Relaxed structures: WMoSe2Te2

One point defect at a time was put into WMoSe2Te2: W vacancy (site 1 of 2); Mo-on-W antisite (site 1 of 2). The perfect cell has 36 atoms. Its lattice was held, and the atoms relaxed.

WMoSe2Te2 (P3m1), relaxed in r2SCAN+rVV10:
{"group": "P3m1", "cell": {"a": 3.417, "c": 27.362}, "sites": [["Mo", "1b", "1/3", "2/3", 0.1288], ["Mo", "1c", "2/3", "1/3", 0.3782], ["Se", "1b", "1/3", "2/3", 0.3189], ["Se", "1b", "1/3", "2/3", 0.4375], ["Se", "1b", "1/3", "2/3", 0.9384], ["Se", "1c", "2/3", "1/3", 0.5546], ["Te", "1b", "1/3", "2/3", 0.8115], ["Te", "1c", "2/3", "1/3", 0.0615], ["Te", "1c", "2/3", "1/3", 0.1962], ["Te", "1c", "2/3", "1/3", 0.6814], ["W", "1b", "1/3", "2/3", 0.6135], ["W", "1c", "2/3", "1/3", 0.8794]]}

A neutral W vacancy (site 1 of 2) in WMoSe2Te2 (P3m1), 36-atom cell, relaxed in r2SCAN+rVV10:
{"group": "P31m", "cell": {"a": 5.919, "c": 27.362}, "sites": [["Mo", "1a", 0, 0, 0.6225], ["Mo", "2b", "1/3", "2/3", 0.6225], ["Mo", "3c", 0, 0.3349, 0.8734], ["Se", "1a", 0, 0, 0.4459], ["Se", "2b", "1/3", "2/3", 0.446], ["Se", "3c", 0, 0.3333, 0.6818], ["Se", "3c", 0, 0.3333, 0.5632], ["Se", "3c", 0, 0.3391, 0.0596], ["Te", "1a", 0, 0, 0.3191], ["Te", "1a", 0, 0, 0.8063], ["Te", "1a", 0, 0, 0.9403], ["Te", "2b", "1/3", "2/3", 0.3191], ["Te", "2b", "1/3", "2/3", 0.8059], ["Te", "2b", "1/3", "2/3", 0.9409], ["Te", "3c", 0, 0.3291, 0.1846], ["W", "2b", "1/3", "2/3", 0.1138], ["W", "3c", 0, 0.3337, 0.3872]]}

A neutral W vacancy (site 1 of 2) in WMoSe2Te2 (P3m1), 36-atom cell, relaxed in rVV10:
{"group": "P31m", "cell": {"a": 6.016, "c": 27.432}, "sites": [["Mo", "1a", 0, 0, 0.6222], ["Mo", "2b", "1/3", "2/3", 0.6222], ["Mo", "3c", 0, 0.3351, 0.8727], ["Se", "1a", 0, 0, 0.4472], ["Se", "2b", "1/3", "2/3", 0.4474], ["Se", "3c", 0, 0.3333, 0.6824], ["Se", "3c", 0, 0.3333, 0.5621], ["Se", "3c", 0, 0.3374, 0.0592], ["Te", "1a", 0, 0, 0.3186], ["Te", "1a", 0, 0, 0.8047], ["Te", "1a", 0, 0, 0.9406], ["Te", "2b", "1/3", "2/3", 0.3186], ["Te", "2b", "1/3", "2/3", 0.8043], ["Te", "2b", "1/3", "2/3", 0.9412], ["Te", "3c", 0, 0.3295, 0.186], ["W", "2b", "1/3", "2/3", 0.1141], ["W", "3c", 0, 0.334, 0.3877]]}

A neutral Mo-on-W antisite (site 1 of 2) in WMoSe2Te2 (P3m1), 36-atom cell, relaxed in r2SCAN+rVV10:
{"group": "P31m", "cell": {"a": 5.919, "c": 27.362}, "sites": [["Mo", "1a", 0, 0, 0.1207], ["Mo", "1a", 0, 0, 0.6218], ["Mo", "2b", "1/3", "2/3", 0.6218], ["Mo", "3c", 0, 0.3334, 0.8713], ["Se", "1a", 0, 0, 0.4454], ["Se", "2b", "1/3", "2/3", 0.4454], ["Se", "3c", 0, 0.3333, 0.6811], ["Se", "3c", 0, "1/3", 0.5625], ["Se", "3c", 0, 0.3341, 0.0616], ["Te", "1a", 0, 0, 0.3186], ["Te", "1a", 0, 0, 0.804], ["Te", "1a", 0, 0, 0.9386], ["Te", "2b", "1/3", "2/3", 0.3185], ["Te", "2b", "1/3", "2/3", 0.804], ["Te", "2b", "1/3", "2/3", 0.9386], ["Te", "3c", 0, 0.3331, 0.1883], ["W", "2b", "1/3", "2/3", 0.1203], ["W", "3c", 0, 0.3333, 0.3864]]}

A neutral Mo-on-W antisite (site 1 of 2) in WMoSe2Te2 (P3m1), 36-atom cell, relaxed in rVV10:
{"group": "P31m", "cell": {"a": 6.016, "c": 27.432}, "sites": [["Mo", "1a", 0, 0, 0.1206], ["Mo", "1a", 0, 0, 0.6217], ["Mo", "2b", "1/3", "2/3", 0.6217], ["Mo", "3c", 0, 0.3334, 0.8712], ["Se", "1a", 0, 0, 0.4466], ["Se", "2b", "1/3", "2/3", 0.4466], ["Se", "3c", 0, 0.3333, 0.6819], ["Se", "3c", 0, "1/3", 0.5616], ["Se", "3c", 0, 0.3339, 0.0605], ["Te", "1a", 0, 0, 0.3179], ["Te", "1a", 0, 0, 0.8029], ["Te", "1a", 0, 0, 0.9394], ["Te", "2b", "1/3", "2/3", 0.3179], ["Te", "2b", "1/3", "2/3", 0.8029], ["Te", "2b", "1/3", "2/3", 0.9394], ["Te", "3c", 0, 0.333, 0.1891], ["W", "2b", "1/3", "2/3", 0.1201], ["W", "3c", 0, 0.3334, 0.3868]]}
